Relaxed structures: KLaZrNbO6

In KLaZrNbO6 at 2.5 GPa, every Zr atom was replaced by Ti, Sn, Hf or Pb. Each began in the structure of KLaZrNbO6, and the atoms and the lattice relaxed at 2.5 GPa within its symmetry.

KLaTiNbO6 (F-43m), at 2.5 GPa, relaxed in PBEsol (GPAW):
{"group": "F-43m", "cell": {"a": 7.857}, "sites": [["K", "4c", 0.25, 0.25, 0.25], ["La", "4d", 0.25, 0.25, 0.75], ["Nb", "4a", 0, 0, 0], ["O", "24f", 0, 0, 0.2515], ["Ti", "4b", 0, 0, 0.5]]}

KLaSnNbO6 (F-43m), at 2.5 GPa, relaxed in PBEsol (GPAW):
{"group": "F-43m", "cell": {"a": 8.023}, "sites": [["K", "4c", 0.25, 0.25, 0.25], ["La", "4d", 0.25, 0.25, 0.75], ["Nb", "4a", 0, 0, 0], ["O", "24f", 0, 0, 0.2481], ["Sn", "4b", 0, 0, 0.5]]}

KLaPbNbO6 (F-43m), at 2.5 GPa, relaxed in PBEsol (GPAW):
{"group": "F-43m", "cell": {"a": 8.317}, "sites": [["K", "4c", 0.25, 0.25, 0.25], ["La", "4d", 0.25, 0.25, 0.75], ["Nb", "4a", 0, 0, 0], ["O", "24f", 0, 0, 0.2342], ["Pb", "4b", 0, 0, 0.5]]}
